Relaxed structures: ScPd5As

In ScPd5As, every As atom was replaced by P or Sb. Each began in the structure of ScPd5As, and the atoms and the lattice relaxed within its symmetry.

ScPd5As (P4/mmm), relaxed in AM05 (VASP):
{"group": "P4/mmm", "cell": {"a": 3.977, "c": 6.912}, "sites": [["As", "1d", 0.5, 0.5, 0.5], ["Pd", "1c", 0.5, 0.5, 0], ["Pd", "4i", 0, 0.5, 0.2844], ["Sc", "1a", 0, 0, 0]]}

ScPd5As (P4/mmm), relaxed in mBEEF (VASP):
{"group": "P4/mmm", "cell": {"a": 3.984, "c": 6.962}, "sites": [["As", "1d", 0.5, 0.5, 0.5], ["Pd", "1c", 0.5, 0.5, 0], ["Pd", "4i", 0, 0.5, 0.287], ["Sc", "1a", 0, 0, 0]]}

ScPd5As (P4/mmm), relaxed in r2SCAN+D3(BJ) (our DFT code):
{"group": "P4/mmm", "cell": {"a": 3.983, "c": 6.941}, "sites": [["As", "1d", 0.5, 0.5, 0.5], ["Pd", "1c", 0.5, 0.5, 0], ["Pd", "4i", 0, 0.5, 0.2839], ["Sc", "1a", 0, 0, 0]]}

ScPd5As (P4/mmm), relaxed in HSE12s+SOC (our DFT code):
{"group": "P4/mmm", "cell": {"a": 4.005, "c": 6.937}, "sites": [["As", "1d", 0.5, 0.5, 0.5], ["Pd", "1c", 0.5, 0.5, 0], ["Pd", "4i", 0, 0.5, 0.2863], ["Sc", "1a", 0, 0, 0]]}

ScPd5P (P4/mmm), relaxed in PBEsol (our DFT code):
{"group": "P4/mmm", "cell": {"a": 3.923, "c": 6.827}, "sites": [["P", "1d", 0.5, 0.5, 0.5], ["Pd", "1c", 0.5, 0.5, 0], ["Pd", "4i", 0, 0.5, 0.2943], ["Sc", "1a", 0, 0, 0]]}

ScPd5P (P4/mmm), relaxed in mBEEF (VASP):
{"group": "P4/mmm", "cell": {"a": 3.926, "c": 6.885}, "sites": [["P", "1d", 0.5, 0.5, 0.5], ["Pd", "1c", 0.5, 0.5, 0], ["Pd", "4i", 0, 0.5, 0.2962], ["Sc", "1a", 0, 0, 0]]}

ScPd5P (P4/mmm), relaxed in r2SCAN+D3(BJ) (our DFT code):
{"group": "P4/mmm", "cell": {"a": 3.928, "c": 6.843}, "sites": [["P", "1d", 0.5, 0.5, 0.5], ["Pd", "1c", 0.5, 0.5, 0], ["Pd", "4i", 0, 0.5, 0.2942], ["Sc", "1a", 0, 0, 0]]}

ScPd5P (P4/mmm), relaxed in HSE06 (our DFT code):
{"group": "P4/mmm", "cell": {"a": 3.946, "c": 6.87}, "sites": [["P", "1d", 0.5, 0.5, 0.5], ["Pd", "1c", 0.5, 0.5, 0], ["Pd", "4i", 0, 0.5, 0.2956], ["Sc", "1a", 0, 0, 0]]}

ScPd5P (P4/mmm), relaxed in HSE12s+SOC (our DFT code):
{"group": "P4/mmm", "cell": {"a": 3.942, "c": 6.862}, "sites": [["P", "1d", 0.5, 0.5, 0.5], ["Pd", "1c", 0.5, 0.5, 0], ["Pd", "4i", 0, 0.5, 0.2958], ["Sc", "1a", 0, 0, 0]]}

ScPd5Sb (P4/mmm), relaxed in AM05 (VASP):
{"group": "P4/mmm", "cell": {"a": 4.013, "c": 7.263}, "sites": [["Pd", "1c", 0.5, 0.5, 0], ["Pd", "4i", 0, 0.5, 0.2653], ["Sb", "1d", 0.5, 0.5, 0.5], ["Sc", "1a", 0, 0, 0]]}

ScPd5Sb (P4/mmm), relaxed in mBEEF (VASP):
{"group": "P4/mmm", "cell": {"a": 4.045, "c": 7.232}, "sites": [["Pd", "1c", 0.5, 0.5, 0], ["Pd", "4i", 0, 0.5, 0.2689], ["Sb", "1d", 0.5, 0.5, 0.5], ["Sc", "1a", 0, 0, 0]]}

ScPd5Sb (P4/mmm), relaxed in r2SCAN+D3(BJ) (our DFT code):
{"group": "P4/mmm", "cell": {"a": 4.021, "c": 7.285}, "sites": [["Pd", "1c", 0.5, 0.5, 0], ["Pd", "4i", 0, 0.5, 0.2653], ["Sb", "1d", 0.5, 0.5, 0.5], ["Sc", "1a", 0, 0, 0]]}

ScPd5Sb (P4/mmm), relaxed in HSE12s+SOC (our DFT code):
{"group": "P4/mmm", "cell": {"a": 4.069, "c": 7.206}, "sites": [["Pd", "1c", 0.5, 0.5, 0], ["Pd", "4i", 0, 0.5, 0.2687], ["Sb", "1d", 0.5, 0.5, 0.5], ["Sc", "1a", 0, 0, 0]]}

ScPd5Sb (P4/mmm), held on the lattice of ScPd5As, relaxed in r2SCAN (our DFT code):
{"group": "P4/mmm", "cell": {"a": 4.007, "c": 6.984}, "sites": [["Pd", "1c", 0.5, 0.5, 0], ["Pd", "4i", 0, 0.5, 0.267], ["Sb", "1d", 0.5, 0.5, 0.5], ["Sc", "1a", 0, 0, 0]]}

ScPd5Sb (P4/mmm), held on the lattice of ScPd5As, relaxed in PBEsol (our DFT code):
{"group": "P4/mmm", "cell": {"a": 3.978, "c": 6.922}, "sites": [["Pd", "1c", 0.5, 0.5, 0], ["Pd", "4i", 0, 0.5, 0.2668], ["Sb", "1d", 0.5, 0.5, 0.5], ["Sc", "1a", 0, 0, 0]]}

ScPd5Sb (P4/mmm), held on the lattice of ScPd5As, relaxed in mBEEF (VASP):
{"group": "P4/mmm", "cell": {"a": 3.984, "c": 6.959}, "sites": [["Pd", "1c", 0.5, 0.5, 0], ["Pd", "4i", 0, 0.5, 0.2697], ["Sb", "1d", 0.5, 0.5, 0.5], ["Sc", "1a", 0, 0, 0]]}

ScPd5Sb (P4/mmm), held on the lattice of ScPd5As, relaxed in r2SCAN+D3(BJ) (our DFT code):
{"group": "P4/mmm", "cell": {"a": 3.983, "c": 6.941}, "sites": [["Pd", "1c", 0.5, 0.5, 0], ["Pd", "4i", 0, 0.5, 0.2672], ["Sb", "1d", 0.5, 0.5, 0.5], ["Sc", "1a", 0, 0, 0]]}

ScPd5Sb (P4/mmm), held on the lattice of ScPd5As, relaxed in HSE06 (our DFT code):
{"group": "P4/mmm", "cell": {"a": 4.008, "c": 6.95}, "sites": [["Pd", "1c", 0.5, 0.5, 0], ["Pd", "4i", 0, 0.5, 0.269], ["Sb", "1d", 0.5, 0.5, 0.5], ["Sc", "1a", 0, 0, 0]]}

ScPd5Sb (P4/mmm), held on the lattice of ScPd5As, relaxed in HSE12s+SOC (our DFT code):
{"group": "P4/mmm", "cell": {"a": 4.005, "c": 6.937}, "sites": [["Pd", "1c", 0.5, 0.5, 0], ["Pd", "4i", 0, 0.5, 0.2694], ["Sb", "1d", 0.5, 0.5, 0.5], ["Sc", "1a", 0, 0, 0]]}
